Computed properties of C12H16CdN2Se8 (C2/m)

This crystal was derived from C12H16CdN2O8 (C2/m) by replacing O by Se.

r2SCAN+D3(BJ): meta-GGA DFT (our DFT code), gave the structure
HSE06+D3(BJ): hybrid DFT (VASP), at the r2SCAN+D3(BJ) geometry

Computing times, on virtual CPUs of a shared AMD EPYC server
Method | k-points | One run
r2SCAN+D3(BJ) (our DFT code) | 3×3×3 | 64 s on 2 CPUs
r2SCAN+D3(BJ) (VASP) | 3×3×3 | not given
TM (VASP) | 3×3×3 | not given
r2SCAN+D3(BJ)-ATM (our DFT code) | 3×3×3 | 43 s on 2 CPUs
r2SCAN0 (VASP) | 2×2×2 | not given
HSE06+D3(BJ) (VASP) | 2×2×2 | not given
One run is the wall time to compute the 39-atom cell from scratch, at fixed geometry with those k-points, plus any analysis of its bands, orbitals and charges, which differs between methods. Semilocal runs correct the energies, forces and stresses of HSE06+D3(BJ) (VASP) for a coarse k-mesh, and a single run's time leaves them out.

An atom moved by 1.3 Å as the cell relaxed, so its bonds may not be those that it was built with. A machine-learned potential finds that this structure, once disturbed, distorts and gains at least 9 meV per atom. The formation energy's elemental references include diamond-cubic C. The HSE06+D3(BJ) k-mesh is coarse, which can put its gap about 0.1 eV off.

The crystal is monoclinic, C2/m (No. 12), with a = 17.463 Å, b = 8.096 Å, c = 9.626 Å, β = 120.9°. Its sites are H 4i (0.3935, 0, 0.559), 4i (0.3605, 0, 0.275), 4i (0.2027, 0, 0.049), 4i (0.1121, 0, 0.370), 8j (0.3850, 0.340, 0.169), 8j (0.4145, 0.154, 0.044); C 4i (0.2680, 0, 0.653), 4i (0.2548, 0, 0.489), 4i (0.3253, 0, 0.459), 4i (0.3070, 0, 0.300), 4i (0.2192, 0, 0.174), 4i (0.1685, 0, 0.353); N 4i (0.1509, 0, 0.201); Se 8j (0.4676, 0.260, 0.193), 4i (0.1716, 0, 0.678), 4i (0.6162, 0, 0.173); Cd 2a (0, 0, 0).

Band gap (eV): r2SCAN+D3(BJ) gives 1.06, HSE06+D3(BJ) gives 1.74
Formation energy (eV/atom): r2SCAN+D3(BJ) gives 0.060
Volume per atom (Å³): r2SCAN+D3(BJ) gives 14.97
Harmonic-mean electron mass (m_e): r2SCAN+D3(BJ) gives 1.321

In r2SCAN+D3(BJ) the gap is direct; the valence edge is mainly Se p; the conduction edge is mainly C p and Se p. r2SCAN0 typically makes a semiconductor's gap 0.7 eV too wide. The hybrid r2SCAN0 in the program VASP disagrees on the band gap, giving 2.58 eV. rVV10 in our DFT code disagrees on the band gap, giving 0.61 eV. The machine-learned potential MACE-MPA-0+D3(BJ) has no result, as it relaxes the crystal to another structure.

At 0 K, rVV10 in our DFT code finds a vibration that is very soft or unstable. In r2SCAN+D3(BJ) it is unstable against its elements.